Relaxed structures: HfZrCrN3

In HfZrCrN3, one Cr atom in 6 was replaced by Al, V or Mo. All runs used one cell of 36 atoms, in which the atoms and the lattice relaxed.

Al substituting for Cr in HfZrCrN3 (P3m1), 1 in 6, spin-polarized, relaxed in PBE:
{"group": "P31m", "cell": {"a": 5.485, "c": 15.016}, "sites": [["Al", "1a", 0, 0, 0.3328], ["Cr", "1a", 0, 0, 0.8316], ["Cr", "2b", "1/3", "2/3", 0.3325], ["Cr", "2b", "1/3", "2/3", 0.8314], ["Hf", "3c", 0, 0.3343, 0.993], ["Hf", "3c", 0, 0.3366, 0.4951], ["N", "1a", 0, 0, 0.0797], ["N", "1a", 0, 0, 0.5812], ["N", "2b", "1/3", "2/3", 0.0791], ["N", "2b", "1/3", "2/3", 0.5812], ["N", "3c", 0, 0.3241, 0.2627], ["N", "3c", 0, 0.333, 0.7631], ["N", "3c", 0, 0.6671, 0.9081], ["N", "3c", 0, 0.6758, 0.4084], ["Zr", "3c", 0, 0.6619, 0.1713], ["Zr", "3c", 0, 0.6659, 0.6737]]}

V substituting for Cr in HfZrCrN3 (P3m1), 1 in 6, spin-polarized, relaxed in PBE:
{"group": "P31m", "cell": {"a": 5.513, "c": 14.911}, "sites": [["Cr", "1a", 0, 0, 0.8337], ["Cr", "2b", "1/3", "2/3", 0.3323], ["Cr", "2b", "1/3", "2/3", 0.8323], ["Hf", "3c", 0, 0.3317, 0.4938], ["Hf", "3c", 0, 0.3336, 0.9916], ["N", "1a", 0, 0, 0.079], ["N", "1a", 0, 0, 0.5819], ["N", "2b", "1/3", "2/3", 0.0793], ["N", "2b", "1/3", "2/3", 0.5816], ["N", "3c", 0, 0.3336, 0.7628], ["N", "3c", 0, 0.3369, 0.2623], ["N", "3c", 0, 0.6649, 0.4105], ["N", "3c", 0, 0.6665, 0.9081], ["V", "1a", 0, 0, 0.3234], ["Zr", "3c", 0, 0.6665, 0.1737], ["Zr", "3c", 0, 0.6679, 0.6742]]}

Mo substituting for Cr in HfZrCrN3 (P3m1), 1 in 6, spin-polarized, relaxed in PBE:
{"group": "P31m", "cell": {"a": 5.527, "c": 14.919}, "sites": [["Cr", "1a", 0, 0, 0.8346], ["Cr", "2b", "1/3", "2/3", 0.3347], ["Cr", "2b", "1/3", "2/3", 0.8327], ["Hf", "3c", 0, 0.3305, 0.4951], ["Hf", "3c", 0, 0.3333, 0.9904], ["Mo", "1a", 0, 0, 0.3206], ["N", "1a", 0, 0, 0.0778], ["N", "1a", 0, 0, 0.5828], ["N", "2b", "1/3", "2/3", 0.079], ["N", "2b", "1/3", "2/3", 0.5822], ["N", "3c", 0, 0.3339, 0.7628], ["N", "3c", 0, 0.3473, 0.2606], ["N", "3c", 0, 0.6621, 0.4111], ["N", "3c", 0, 0.6663, 0.9077], ["Zr", "3c", 0, 0.6687, 0.6746], ["Zr", "3c", 0, 0.6696, 0.1733]]}
